Relaxed structures from a DFT study of interstitial Cr in CdS (P63mc)

They can include metastable forms and reference structures, such as a clean host or a free molecule. Learned potentials proposed many of the starting structures, and made any amorphous part.

A periodic cell (Cd48CrS48, charge +2, atomic moments summing to 3.4 μB), relaxed in r2SCAN+rVV10:
97
Lattice="0 0 13.4722 12.4308 7.1769 0 0 14.3539 0" pbc="T T T"
Cd 2.056 6.027 0.045
Cd 6.176 6.041 0.035
Cd 8.264 9.605 0.032
Cd 4.128 9.633 0.068
Cd 12.427 16.776 0.054
S 12.402 9.591 2.448
S 8.297 16.773 2.448
S 4.134 2.391 2.509
S 10.373 6.001 2.455
S 2.029 13.203 2.466
S 6.24 13.201 2.459
S 10.315 13.196 2.452
S 2.051 6.011 2.584
S 6.198 6.015 2.575
S 0.06 9.554 2.595
S 4.138 9.621 2.612
S 8.232 9.561 2.575
Cd 8.311 4.802 3.249
Cd 12.36 11.974 3.242
Cd 4.136 12.077 3.23
Cd 2.032 1.228 3.308
Cd 4.126 4.767 3.319
Cd 10.356 8.384 3.3
Cd 8.279 11.981 3.323
Cd 6.236 15.579 3.299
Cd 10.35 15.578 3.306
Cd 12.421 19.16 3.321
Cd 2.123 8.374 3.475
Cd 6.173 8.385 3.458
S 10.268 8.335 5.848
S 12.215 11.892 5.788
S 4.123 12.272 5.776
S 6.256 15.63 5.843
S 8.447 19.081 5.793
S 2.01 1.279 5.851
S 4.126 4.796 5.884
S 0.052 11.898 5.87
S 8.212 11.908 5.867
S 10.436 15.532 5.853
S 2.294 8.271 6.113
S 6.001 8.296 6.073
Cd 1.851 5.711 6.552
Cd 6.391 5.762 6.553
Cd 0.084 9.509 6.737
Cd 8.202 9.512 6.718
Cd 12.317 9.529 6.703
Cd 4.156 10.03 6.653
Cd 10.227 13.171 6.719
Cd 1.988 13.271 6.728
Cd 6.264 13.269 6.718
Cd 4.136 16.722 6.674
Cd 8.373 16.712 6.696
Cd 10.459 20.323 6.717
Cr 4.095 7.276 7.75
S 2.232 6.153 9.108
S 5.954 6.172 9.098
S 4.123 2.411 9.209
S 0.016 2.496 9.228
S 10.298 6.072 9.239
S 4.121 9.604 9.206
S 8.293 9.63 9.242
S 6.213 13.178 9.244
S 10.369 13.263 9.241
S 8.224 16.85 9.222
S 2.022 13.177 9.25
S 12.389 16.808 9.256
Cd 0.022 4.897 10.033
Cd 8.207 4.891 10.027
Cd 2.053 1.217 10.052
Cd 10.383 8.472 10.084
Cd 4.12 12.041 10.113
Cd 8.317 12.021 10.078
Cd 6.189 15.572 10.056
Cd 10.295 15.662 10.096
Cd 12.352 19.198 10.092
Cd 4.101 4.719 10.174
Cd 1.996 8.521 10.184
Cd 6.248 8.533 10.172
S 2.051 1.246 12.578
S 0.021 4.867 12.56
S 8.209 4.874 12.551
S 10.325 8.432 12.609
S 4.117 11.996 12.633
S 8.279 11.974 12.605
S 6.198 15.601 12.582
S 10.358 15.62 12.62
S 12.393 19.145 12.619
S 4.117 4.819 12.668
S 2.076 8.417 12.678
S 6.179 8.426 12.666
Cd 10.326 6.026 13.389
Cd 12.412 9.633 13.378
Cd 2.018 13.211 13.403
Cd 6.218 13.209 13.394
Cd 10.338 13.209 13.386
Cd 8.265 16.818 13.381
Cd 4.123 2.399 13.451

A periodic cell (Cd24CrS24, charge +1, atomic moments summing to 4 μB), relaxed in r2SCAN+rVV10:
49
Lattice="8.2872 0 -6.7361 -4.1436 7.1769 -6.7361 4.1436 7.1769 6.7361" pbc="T T T"
Cd 4.385 4.847 -10.259
Cd 2.136 8.301 -10.117
S 4.123 4.78 -7.655
S 2.088 8.438 -7.581
S 6.194 8.42 -7.569
Cd -2.075 6.047 -6.824
Cd 6.201 6.009 -6.812
Cd 4.244 2.378 -6.726
Cd 2.062 6.079 -6.74
Cd 4.138 9.649 -6.739
Cd 6.24 13.134 -6.666
S 6.231 5.917 -4.276
S -1.941 6.114 -4.293
S 4.218 2.358 -4.216
S 8.303 2.389 -4.206
S 2.136 6.014 -4.235
S 0.074 9.625 -4.212
S 8.36 9.582 -4.245
S 4.23 9.675 -4.181
S 6.237 13.041 -4.107
Cd 3.885 12.139 -3.567
Cd 6.297 8.273 -3.544
Cd 2.077 1.329 -3.372
Cd 4.164 4.749 -3.413
Cd 0.065 4.85 -3.39
Cd 8.305 4.767 -3.36
Cd 2.159 8.419 -3.42
Cd -2.011 8.478 -3.366
Cr 6.165 10.926 -2.164
S 2.095 1.268 -0.856
S -0.032 4.79 -0.869
S 4.119 4.827 -0.888
S 2.065 8.358 -0.888
S 6.222 8.54 -0.945
S 4.15 11.992 -0.948
S 8.265 4.87 -0.823
S 10.407 8.327 -0.828
S 0.013 11.981 -0.847
Cd 6.159 6.103 -0.162
Cd 0.02 9.577 -0.057
Cd 0.006 2.417 -0.001
Cd 4.163 2.459 -0.008
Cd 2.034 5.977 -0.033
Cd 4.055 9.586 0.011
S 6.045 6.161 2.396
S 2.038 5.989 2.499
S 4.13 9.645 2.518
Cd 4.1 4.824 3.356
Cd 2.121 8.348 3.379

A periodic cell (Cd24CrS24, charge +1, atomic moments summing to 4 μB), relaxed in r2SCAN+rVV10:
49
Lattice="8.2872 0 -6.7361 -4.1436 7.1769 -6.7361 4.1436 7.1769 6.7361" pbc="T T T"
Cd 2.099 8.225 -10.192
Cd 4.301 4.769 -10.075
Cd 6.294 8.425 -9.971
S 4.219 4.82 -7.561
S 1.981 8.229 -7.636
S 6.293 8.567 -7.39
Cd 3.936 9.502 -6.857
Cd 4.193 2.437 -6.717
Cd 2.084 5.863 -6.718
Cd -2.065 6.002 -6.684
Cd 6.253 6.095 -6.722
Cd -0.005 9.52 -6.691
Cr 6.32 10.65 -5.463
S 4.229 9.576 -4.256
S 6.27 12.958 -4.281
S 4.199 2.337 -4.197
S 2.147 5.91 -4.197
S 6.241 5.959 -4.192
S 8.364 9.543 -4.243
S 0.085 9.558 -4.152
S 8.322 2.33 -4.141
S -1.986 6.048 -4.148
Cd 8.295 4.747 -3.37
Cd 2.162 8.305 -3.438
Cd 2.097 1.22 -3.345
Cd 4.209 4.716 -3.334
Cd 0.052 4.794 -3.322
Cd 6.277 8.3 -3.312
Cd 0.06 11.957 -3.327
Cd 4.097 11.962 -3.321
S 2.291 8.232 -0.899
S 10.403 8.448 -0.855
S 2.061 1.198 -0.813
S 4.214 4.723 -0.804
S 0.006 4.82 -0.792
S 8.31 4.762 -0.818
S 6.297 8.379 -0.813
S 0.023 11.923 -0.773
S 4.117 11.931 -0.811
Cd 10.374 6.096 -0.127
Cd 0.338 9.472 -0.111
Cd 2.138 5.876 0.043
Cd 6.244 5.985 0.014
Cd 4.235 9.559 0.032
Cd 0.04 2.435 0.057
S 6.232 6.008 2.547
S 4.18 9.592 2.549
S 2.105 5.936 2.574
Cd 2.158 8.331 3.345

A periodic cell (Cd24CrS24, charge +3, atomic moments summing to 2.7 μB), relaxed in r2SCAN+rVV10:
49
Lattice="8.2872 0 -6.7361 -4.1436 7.1769 -6.7361 4.1436 7.1769 6.7361" pbc="T T T"
Cd 4.009 4.856 -9.996
S 5.912 8.18 -7.688
S 3.959 4.722 -7.511
S 1.899 8.314 -7.512
Cd -2.167 6.461 -6.884
Cd 7.872 9.279 -6.833
Cd 4.294 2.347 -6.712
Cd 8.208 2.564 -6.686
Cd 6.059 5.846 -6.688
Cd 3.953 9.489 -6.659
Cd 1.925 5.968 -6.586
Cd 6.261 13.05 -6.589
S -2.108 5.7 -4.4
S 8.535 9.703 -4.38
S 8.207 2.313 -4.186
S 4.089 2.494 -4.205
S 6.301 5.973 -4.188
S 2.107 6.067 -4.071
S -0.018 9.483 -4.122
S 4.196 9.598 -4.113
S 6.084 13.155 -4.071
Cd -2.14 8.291 -3.479
Cd 6.309 8.378 -3.493
Cd 6.086 1.222 -3.314
Cd 8.298 4.682 -3.292
Cd 0.087 4.864 -3.258
Cd 4.207 4.866 -3.302
Cd 10.358 8.233 -3.258
Cd 2.126 8.451 -3.224
Cd 0.013 11.848 -3.228
Cd 4.013 11.971 -3.226
S 2.012 1.541 -0.968
S 6.502 8.213 -0.961
S 8.374 4.679 -0.757
S -0.012 4.945 -0.771
S 4.14 4.923 -0.765
S 10.465 8.263 -0.772
S 2.078 8.645 -0.589
S 0.197 11.793 -0.592
S 3.859 11.845 -0.575
Cd 4.561 9.357 -0.133
Cd 4.133 2.552 0.069
Cd 6.32 5.867 0.083
Cd 2.09 6.088 0.138
Cr 2.065 10.776 0.892
S 3.883 9.739 2.341
S 6.127 6.02 2.627
S 2.102 5.887 2.657
Cd 6.162 8.462 3.238

A periodic cell (Cd48CrS48, charge +3, atomic moments summing to 2.7 μB), relaxed in r2SCAN+rVV10:
97
Lattice="0 0 13.4722 12.4308 7.1769 0 0 14.3539 0" pbc="T T T"
Cd 2.059 5.991 0.038
Cd 10.35 5.995 0.041
Cd 6.209 13.163 0.041
Cd 8.287 9.578 0.06
Cd 12.42 9.587 0.064
Cd 10.344 13.162 0.067
S 6.185 5.954 2.44
S 0.01 9.617 2.438
S 4.098 9.572 2.441
S 2.092 13.136 2.437
S 4.183 16.756 2.44
S 8.261 16.794 2.437
S 0.017 2.395 2.611
S 2.007 5.959 2.582
S 10.353 6.054 2.585
S 8.266 9.563 2.607
S 6.265 13.132 2.584
S 10.345 13.19 2.614
Cd 6.134 8.335 3.203
Cd 2.149 15.516 3.201
Cd 10.351 15.654 3.201
Cd 4.126 4.778 3.3
Cd 8.267 4.811 3.3
Cd 2.043 8.387 3.298
Cd 4.144 11.948 3.296
Cd 0.01 11.99 3.295
Cd 6.232 15.56 3.298
Cd 10.359 8.428 3.432
Cd 8.315 11.94 3.436
Cd 12.381 11.954 3.431
S 4.006 4.717 5.848
S 8.266 4.935 5.848
S 5.933 8.223 5.751
S 1.937 8.318 5.847
S 4.243 11.891 5.846
S 2.337 15.399 5.751
S 6.333 15.491 5.846
S 10.346 15.875 5.751
S 12.427 19.283 5.845
S 10.354 8.655 6.088
S 8.505 11.822 6.091
S 12.172 11.837 6.09
Cd 0.397 2.184 6.564
Cd 7.887 9.322 6.584
Cd 10.312 13.624 6.561
Cd 1.962 5.941 6.724
Cd 6.077 5.871 6.701
Cd 10.35 6.087 6.721
Cd 3.973 9.53 6.703
Cd 0.029 9.737 6.702
Cd 2.177 13.049 6.703
Cd 6.282 13.11 6.724
Cd 4.298 16.709 6.696
Cd 8.234 16.918 6.701
Cr 10.353 10.774 7.634
S 8.523 9.714 9.064
S 12.18 9.725 9.052
S 10.346 12.884 9.052
S 4.1 2.448 9.218
S 2.092 6.009 9.238
S 6.267 6.005 9.22
S 0.008 9.525 9.223
S 4.182 9.618 9.223
S 2.009 13.186 9.224
S 6.176 13.183 9.239
S 8.265 16.694 9.222
S 10.352 20.307 9.237
Cd 2.062 1.217 10.043
Cd 6.227 8.388 10.044
Cd 10.354 15.548 10.044
Cd 4.176 4.843 10.085
Cd 2.122 8.397 10.088
Cd 4.096 12.011 10.09
Cd 6.148 15.571 10.086
Cd 8.299 19.087 10.084
Cd 12.408 19.095 10.09
Cd 0.095 4.864 10.192
Cd 10.361 8.255 10.19
Cd 8.17 12.033 10.191
S 2.012 1.243 12.559
S 4.113 4.816 12.603
S 8.306 4.804 12.603
S 2.066 8.358 12.606
S 6.262 8.413 12.562
S 4.155 11.988 12.608
S 6.2 15.53 12.604
S 10.348 15.496 12.559
S 12.396 19.16 12.607
S 10.356 8.395 12.675
S 8.287 11.963 12.676
S 12.408 11.97 12.677
Cd 4.135 2.41 13.378
Cd 6.212 5.991 13.376
Cd 4.138 9.579 13.378
Cd 2.06 13.174 13.374
Cd 8.274 16.752 13.373
Cd 12.418 16.753 13.375

A periodic cell (Cd24CrS24, charge +2, atomic moments summing to 3.4 μB), relaxed in r2SCAN+rVV10:
49
Lattice="8.2872 0 -6.7361 -4.1436 7.1769 -6.7361 4.1436 7.1769 6.7361" pbc="T T T"
Cr 4.173 7.235 -12.541
S 4.225 4.655 -7.55
S 1.949 8.303 -7.572
S 6.168 8.441 -7.566
Cd 2.21 5.933 -6.732
Cd 6.132 6.078 -6.709
Cd -0.139 9.472 -6.694
Cd 4.014 9.48 -6.744
Cd 8.292 9.535 -6.696
S -2.249 6.114 -4.414
S 6.489 13.297 -4.398
S 8.279 2.375 -4.302
S 6.146 5.961 -4.198
S 2.078 6.065 -4.224
S 8.329 9.491 -4.157
S 0.051 9.563 -4.185
S 4.231 9.602 -4.234
S 4.049 2.384 -4.111
Cd -0.046 4.931 -3.52
Cd 4.295 12.014 -3.531
Cd 8.246 4.798 -3.442
Cd 0.057 11.944 -3.382
Cd 1.965 1.214 -3.262
Cd 6.161 1.293 -3.329
Cd 4.074 4.794 -3.318
Cd 6.236 8.335 -3.335
Cd 10.399 8.342 -3.261
Cd 2.164 8.445 -3.339
Cd -2.022 8.464 -3.324
Cd 8.337 11.844 -3.315
S -0.033 5.102 -0.977
S 4.387 11.845 -0.984
S 8.066 4.671 -0.91
S 4.025 4.696 -0.781
S 6.282 8.284 -0.798
S 2.124 8.45 -0.808
S 0.007 11.942 -0.821
S 10.532 8.261 -0.655
S 1.806 1.073 -0.647
Cd 10.142 5.709 -0.214
Cd 2.316 12.868 -0.245
Cd -0.058 2.847 -0.115
Cd 6.067 5.917 0.064
Cd 2.092 6.092 0.059
Cd 8.342 9.443 0.099
Cd 4.253 9.502 0.053
S 2.091 5.966 2.595
S 6.282 6.015 2.598
S 4.097 9.656 2.59

A periodic cell (Cd24CrS24, charge +3, net moment 3 μB), relaxed in HSE06:
49
Lattice="8.2872 0 -6.7361 -4.1436 7.1769 -6.7361 4.1436 7.1769 6.7361" pbc="T T T"
Cr 4.164 7.208 -12.583
S 4.274 4.727 -7.54
S 1.951 8.343 -7.549
S 6.246 8.552 -7.547
Cd 2.247 5.979 -6.728
Cd 6.174 6.171 -6.728
Cd 4.046 9.472 -6.73
Cd 4.219 2.34 -6.622
Cd -0.081 9.588 -6.626
Cd 8.339 9.695 -6.626
S 8.285 2.124 -4.424
S -2.301 6.196 -4.423
S 6.528 13.328 -4.431
S 6.179 5.967 -4.223
S 2.073 6.095 -4.225
S 4.246 9.577 -4.226
S 4.066 2.429 -4.105
S 8.364 9.521 -4.107
S 0.08 9.692 -4.109
Cd 8.246 4.779 -3.499
Cd 0.024 4.884 -3.498
Cd 4.203 11.951 -3.493
Cd 2.009 1.239 -3.258
Cd 6.111 1.271 -3.299
Cd 4.091 4.841 -3.326
Cd 6.269 8.339 -3.319
Cd 10.422 8.323 -3.262
Cd -1.942 8.5 -3.298
Cd 2.152 8.463 -3.316
Cd 8.338 11.867 -3.29
Cd 0.072 12.07 -3.265
S 8.041 4.633 -0.976
S -0.016 5.129 -0.977
S 4.443 11.856 -0.976
S 4.024 4.77 -0.795
S 6.335 8.313 -0.789
S 2.111 8.536 -0.786
S 1.855 1.124 -0.621
S 10.577 8.255 -0.621
S 0.042 12.244 -0.624
Cd -0.034 2.877 -0.166
Cd 10.003 5.743 -0.166
Cd 2.504 13 -0.163
Cd 6.086 5.948 0.038
Cd 2.102 6.159 0.044
Cd 4.28 9.502 0.045
S 2.083 5.947 2.592
S 6.294 6.043 2.589
S 4.116 9.64 2.594

A periodic cell (Cd24CrS24, charge +2, net moment 4 μB), relaxed in HSE06:
49
Lattice="8.2872 0 -6.7361 -4.1436 7.1769 -6.7361 4.1436 7.1769 6.7361" pbc="T T T"
Cr 4.117 7.208 -12.515
S 2 8.31 -7.565
S 6.219 8.453 -7.552
S 4.221 4.686 -7.549
Cd 5.969 12.857 -6.89
Cd 2.181 5.935 -6.738
Cd 6.144 6.079 -6.711
Cd -0.061 9.525 -6.703
Cd 4.069 9.471 -6.719
Cd 8.331 9.563 -6.655
Cd 4.23 2.297 -6.645
S -2.31 6.151 -4.402
S 8.28 2.34 -4.307
S 6.382 13.235 -4.338
S 2.046 6.044 -4.227
S 6.154 5.978 -4.201
S 0.049 9.596 -4.18
S 4.21 9.576 -4.208
S 4.09 2.409 -4.127
S 8.357 9.491 -4.118
Cd -0.05 4.886 -3.505
Cd 4.217 11.98 -3.49
Cd 8.225 4.78 -3.445
Cd 2.018 1.229 -3.303
Cd 6.156 1.261 -3.322
Cd 4.077 4.817 -3.329
Cd 6.242 8.348 -3.319
Cd 2.128 8.422 -3.34
Cd -2.008 8.487 -3.313
Cd 8.297 11.851 -3.311
Cd 0.033 11.966 -3.339
Cd 10.427 8.308 -3.25
S -0.04 5.055 -0.966
S 8.071 4.653 -0.912
S 4.34 11.856 -0.948
S 4.048 4.741 -0.796
S 6.305 8.314 -0.785
S 2.117 8.437 -0.809
S 0.011 11.99 -0.768
S 1.917 1.131 -0.711
S 10.573 8.228 -0.619
Cd 2.324 12.972 -0.221
Cd 0.028 2.799 -0.122
Cd 2.084 6.074 0.046
Cd 4.235 9.499 0.036
Cd 6.095 5.947 0.052
S 2.065 5.947 2.59
S 6.247 6.014 2.59
S 4.106 9.63 2.582

A periodic cell (Cd24CrS24, charge +1, net moment 5 μB), relaxed in HSE06:
49
Lattice="8.2872 0 -6.7361 -4.1436 7.1769 -6.7361 4.1436 7.1769 6.7361" pbc="T T T"
Cr 4.151 7.192 -11.729
S 4.141 4.762 -7.549
S 2.046 8.369 -7.548
S 6.216 8.378 -7.55
Cd 2.079 5.976 -6.743
Cd 6.197 5.983 -6.746
Cd 4.128 9.546 -6.743
S 4.112 2.42 -4.216
S 8.292 2.378 -4.231
S -2.083 5.999 -4.23
S 2.074 6.011 -4.217
S 6.21 5.968 -4.219
S 8.298 9.529 -4.214
S 0.046 9.6 -4.213
S 4.177 9.571 -4.218
S 6.247 13.174 -4.231
Cd 2.06 1.212 -3.377
Cd 0.051 4.778 -3.4
Cd 4.132 4.807 -3.374
Cd 8.292 4.834 -3.396
Cd 6.225 8.349 -3.374
Cd 2.108 8.394 -3.373
Cd 4.126 11.941 -3.396
Cd 6.117 1.262 -3.304
Cd -1.96 8.442 -3.306
Cd 8.3 11.847 -3.306
S 8.234 4.743 -0.873
S -0.012 4.84 -0.875
S 4.192 11.928 -0.871
S 2.047 1.186 -0.833
S 4.126 4.777 -0.846
S 2.069 8.377 -0.844
S 6.214 8.353 -0.846
S 10.36 8.353 -0.837
S 0 11.968 -0.835
Cd -0.018 2.475 -0.104
Cd 10.284 5.923 -0.1
Cd 2.145 13.11 -0.1
Cd 4.111 2.398 -0.007
Cd 2.077 5.993 -0.016
Cd 6.187 5.97 -0.014
Cd 4.148 9.538 -0.014
Cd 8.278 9.534 -0.011
Cd 0.011 9.572 -0.009
S 2.091 5.967 2.521
S 6.241 6.003 2.522
S 4.134 9.578 2.522
Cd 4.178 4.808 3.357
Cd 2.087 8.354 3.355

A periodic cell (Cd24CrS24, net moment 4 μB), relaxed in HSE06:
49
Lattice="8.2872 0 -6.7361 -4.1436 7.1769 -6.7361 4.1436 7.1769 6.7361" pbc="T T T"
Cd 4.073 4.844 -9.962
Cd 6.159 8.519 -10
S 1.933 8.375 -7.572
S 4.263 4.814 -7.455
S 6.201 8.443 -7.484
Cd 4.044 9.501 -6.76
Cd 4.037 2.422 -6.686
Cd 8.195 2.489 -6.716
Cd 2.209 6.043 -6.686
Cd 6.296 6.056 -6.694
Cd 8.23 9.707 -6.664
Cr -3.224 6.418 -6.129
S 6.27 13.275 -4.302
S 8.215 2.471 -4.168
S 2.011 6.042 -4.177
S 6.161 6.036 -4.167
S 4.068 9.538 -4.24
S -0.065 9.652 -4.175
S 4.028 2.437 -4.144
S 8.205 9.665 -4.139
S -2.177 6.124 -3.993
Cd 4.214 11.976 -3.608
Cd 6.13 1.269 -3.374
Cd -0.08 4.852 -3.385
Cd 8.231 4.861 -3.352
Cd 10.286 8.471 -3.357
Cd 1.974 1.238 -3.258
Cd 4.092 4.837 -3.344
Cd 1.984 8.437 -3.335
Cd 6.151 8.427 -3.328
S 5.009 11.48 -1.239
S -0.172 12.037 -0.861
S 8.184 4.72 -0.822
S 0.012 4.842 -0.848
S 4.054 4.764 -0.801
S 6.256 8.211 -0.805
S 2.004 8.458 -0.797
S 10.272 8.46 -0.827
S 1.901 1.137 -0.736
Cd 2.985 12.469 -0.325
Cd 10.176 6.045 -0.108
Cd 3.966 2.36 0.029
Cd 2.041 6.052 0.018
Cd 4.199 9.393 0.014
Cd 6.14 5.867 0.072
S 4.09 9.628 2.532
S 6.215 6.012 2.605
S 2.01 6.074 2.553
Cd 4.087 4.868 3.361

A periodic cell (Cd24CrS24, charge +4, net moment 2 μB), relaxed in HSE06:
49
Lattice="8.2872 0 -6.7361 -4.1436 7.1769 -6.7361 4.1436 7.1769 6.7361" pbc="T T T"
Cr 4.712 7.525 -11.922
Cd 4.246 4.735 -10.016
S 4.132 4.782 -7.561
S 1.901 8.383 -7.605
S 6.117 8.417 -7.438
Cd 7.953 2.689 -6.919
Cd 3.967 9.56 -6.758
Cd 2.137 6.048 -6.736
Cd 6.123 6.026 -6.691
Cd 8.238 9.527 -6.653
S 6.951 13.591 -4.604
S 4.242 9.561 -4.253
S 8.491 2.313 -4.241
S 4.164 2.471 -4.222
S 6.22 5.988 -4.186
S 2.139 6.073 -4.232
S -2.045 6.25 -4.233
S 8.305 9.615 -4.161
S 0.206 9.663 -4.232
Cd 6.167 1.324 -3.331
Cd 0.253 4.795 -3.332
Cd 4.152 4.845 -3.325
Cd 8.321 5.031 -3.325
Cd 2.211 8.406 -3.308
Cd 6.269 8.375 -3.319
Cd 3.873 11.756 -3.285
Cd -1.633 8.666 -3.032
S 8.236 4.752 -0.854
S -0.046 4.982 -0.867
S 10.242 8.399 -0.86
S -0.008 11.868 -0.892
S 4.293 11.886 -0.853
S 4.035 4.679 -0.818
S 6.154 8.286 -0.804
S 2.026 8.409 -0.807
S 1.655 0.986 -0.371
Cd 10.329 5.946 -0.307
Cd 2.162 12.772 -0.153
Cd 6.119 5.881 -0.055
Cd 3.939 2.313 0.038
Cd 2.105 6.044 0.014
Cd 4.124 9.489 0.012
Cd 8.159 9.555 -0.034
S 2.13 6.011 2.54
S 6.293 6.038 2.508
S 4.115 9.653 2.565
Cd 6.217 8.446 3.022
Cd 4.214 4.864 3.32
Cd 2.067 8.396 3.351

A periodic cell (Cd24CrS24, charge +3, net moment 3 μB), relaxed in DD-RSH-CAM:
49
Lattice="8.2872 0 -6.7361 -4.1436 7.1769 -6.7361 4.1436 7.1769 6.7361" pbc="T T T"
Cr 4.164 7.208 -12.576
S 4.279 4.723 -7.539
S 1.945 8.34 -7.547
S 6.247 8.558 -7.546
Cd 2.251 5.976 -6.727
Cd 6.175 6.175 -6.727
Cd 4.042 9.47 -6.729
Cd 4.225 2.335 -6.623
Cd -0.089 9.584 -6.626
Cd 8.339 9.702 -6.626
S 8.286 2.126 -4.432
S -2.3 6.194 -4.431
S 6.525 13.327 -4.438
S 6.181 5.964 -4.222
S 2.071 6.095 -4.224
S 4.247 9.579 -4.225
S 4.065 2.428 -4.105
S 8.366 9.52 -4.107
S 0.081 9.694 -4.109
Cd 8.246 4.77 -3.503
Cd 0.016 4.89 -3.503
Cd 4.212 11.956 -3.498
Cd 2.007 1.24 -3.253
Cd 6.112 1.272 -3.299
Cd 4.09 4.841 -3.326
Cd 6.27 8.337 -3.32
Cd 10.422 8.322 -3.257
Cd -1.942 8.5 -3.298
Cd 2.153 8.463 -3.317
Cd 8.337 11.867 -3.29
Cd 0.073 12.071 -3.259
S 8.027 4.625 -0.982
S -0.015 5.146 -0.983
S 4.457 11.847 -0.982
S 4.02 4.768 -0.793
S 6.338 8.31 -0.788
S 2.112 8.54 -0.785
S 1.844 1.117 -0.613
S 10.588 8.248 -0.614
S 0.043 12.256 -0.617
Cd -0.034 2.89 -0.175
Cd 9.993 5.737 -0.174
Cd 2.515 12.994 -0.172
Cd 6.082 5.946 0.041
Cd 2.102 6.163 0.047
Cd 4.283 9.5 0.048
S 2.083 5.946 2.598
S 6.295 6.045 2.593
S 4.115 9.641 2.599

A periodic cell (Cd24CrS24, charge +2, net moment 4 μB), relaxed in DD-RSH-CAM:
49
Lattice="8.2872 0 -6.7361 -4.1436 7.1769 -6.7361 4.1436 7.1769 6.7361" pbc="T T T"
Cr 4.119 7.206 -12.509
S 1.997 8.308 -7.564
S 6.22 8.457 -7.551
S 4.224 4.684 -7.548
Cd 5.956 12.857 -6.896
Cd 2.186 5.934 -6.736
Cd 6.144 6.083 -6.711
Cd -0.064 9.523 -6.703
Cd 4.067 9.468 -6.718
Cd 8.332 9.569 -6.655
Cd 4.232 2.296 -6.646
S -2.292 6.139 -4.401
S 8.281 2.343 -4.313
S 6.373 13.23 -4.34
S 2.047 6.045 -4.226
S 6.153 5.977 -4.2
S 0.049 9.597 -4.18
S 4.21 9.576 -4.207
S 4.089 2.409 -4.127
S 8.356 9.492 -4.119
Cd -0.05 4.886 -3.506
Cd 4.216 11.979 -3.49
Cd 8.224 4.781 -3.446
Cd 2.017 1.231 -3.301
Cd 6.155 1.26 -3.322
Cd 4.076 4.817 -3.329
Cd 6.243 8.347 -3.319
Cd 2.128 8.422 -3.34
Cd -2.006 8.482 -3.313
Cd 8.299 11.853 -3.311
Cd 0.034 11.967 -3.334
Cd 10.425 8.309 -3.25
S -0.04 5.069 -0.969
S 4.354 11.847 -0.951
S 8.058 4.646 -0.916
S 4.045 4.74 -0.795
S 6.306 8.312 -0.784
S 2.117 8.44 -0.809
S 0.011 12.002 -0.76
S 1.913 1.129 -0.708
S 10.571 8.229 -0.624
Cd 2.338 12.968 -0.225
Cd 0.024 2.807 -0.133
Cd 2.084 6.078 0.047
Cd 4.237 9.496 0.039
Cd 6.092 5.946 0.054
S 2.066 5.946 2.593
S 6.246 6.016 2.594
S 4.104 9.63 2.585

A periodic cell (Cd24CrS24, charge +1, net moment 5 μB), relaxed in DD-RSH-CAM:
49
Lattice="8.2872 0 -6.7361 -4.1436 7.1769 -6.7361 4.1436 7.1769 6.7361" pbc="T T T"
Cr 4.154 7.182 -11.987
S 4.175 4.755 -7.561
S 2.032 8.355 -7.563
S 6.22 8.409 -7.563
Cd 2.118 5.97 -6.748
Cd 6.197 6.022 -6.743
Cd 4.113 9.531 -6.749
S 4.1 2.407 -4.195
S 8.287 2.373 -4.241
S -2.084 6 -4.243
S 2.08 6.004 -4.224
S 6.199 5.974 -4.219
S 8.3 9.525 -4.197
S 0.042 9.602 -4.2
S 4.167 9.562 -4.225
S 6.251 13.17 -4.24
Cd 0.028 4.794 -3.425
Cd 4.133 4.797 -3.369
Cd 8.274 4.8 -3.422
Cd 2.098 8.381 -3.372
Cd 6.214 8.357 -3.37
Cd 4.146 11.945 -3.428
Cd 2.053 1.198 -3.333
Cd 6.133 1.248 -3.328
Cd -1.978 8.428 -3.328
Cd 10.37 8.356 -3.331
Cd 8.3 11.862 -3.327
Cd 0.014 11.979 -3.337
S 8.178 4.727 -0.886
S 0.003 4.908 -0.89
S 4.247 11.895 -0.892
S 2.021 1.167 -0.781
S 4.109 4.769 -0.835
S 6.235 8.349 -0.836
S 10.397 8.346 -0.781
S 2.079 8.401 -0.838
S -0.002 12.003 -0.786
Cd -0.007 2.573 -0.115
Cd 10.207 5.886 -0.106
Cd 2.224 13.062 -0.114
Cd 4.105 2.385 0.001
Cd 2.097 6.028 0.012
Cd 6.156 5.976 0.011
Cd 4.171 9.523 0.011
Cd 8.3 9.535 0.006
Cd 0.018 9.593 0.003
S 2.081 5.975 2.552
S 6.224 5.994 2.551
S 4.134 9.57 2.552

A periodic cell (Cd24CrS24, net moment 4 μB), relaxed in DD-RSH-CAM:
49
Lattice="8.2872 0 -6.7361 -4.1436 7.1769 -6.7361 4.1436 7.1769 6.7361" pbc="T T T"
Cd 6.177 8.611 -9.982
Cd 4.048 4.807 -9.782
S 1.94 8.373 -7.592
S 6.252 8.488 -7.466
S 4.263 4.836 -7.314
Cd 4.056 9.483 -6.768
Cd 8.262 2.462 -6.731
Cd 2.157 6.058 -6.652
Cd 6.33 6.103 -6.692
Cd 8.293 9.787 -6.663
Cd 4.054 2.417 -6.626
S 6.421 13.283 -4.41
S 4.086 9.561 -4.252
S 8.23 2.507 -4.182
S 6.144 6.072 -4.16
S -0.04 9.664 -4.217
S 4.046 2.412 -4.093
S 1.985 6.055 -4.149
S 8.23 9.702 -4.133
S -2.233 6.178 -3.86
Cd 4.295 12.019 -3.691
Cd 6.18 1.246 -3.394
Cd 4.083 4.837 -3.357
Cd -0.13 4.866 -3.412
Cd 8.216 4.892 -3.376
Cd 10.32 8.494 -3.384
Cd 2 8.462 -3.338
Cd 6.171 8.461 -3.33
Cd 1.98 1.233 -3.183
S 5.051 11.527 -1.314
S -0.316 12.059 -0.965
S 0 4.824 -0.86
S 4.005 4.735 -0.81
S 8.105 4.702 -0.846
S 6.292 8.208 -0.808
S 2.033 8.487 -0.799
S 10.276 8.509 -0.847
S 1.887 0.971 -0.676
Cd 2.924 12.274 -0.284
Cd 10.048 6.101 -0.218
Cd 3.926 2.303 -0.019
Cd 2.01 6.071 -0.012
Cd 4.255 9.418 -0.01
Cd 6.07 5.862 0.053
Cr 0.763 13.213 0.803
S 2.011 6.096 2.53
S 4.138 9.637 2.522
S 6.267 6.035 2.581
Cd 4.126 4.892 3.266
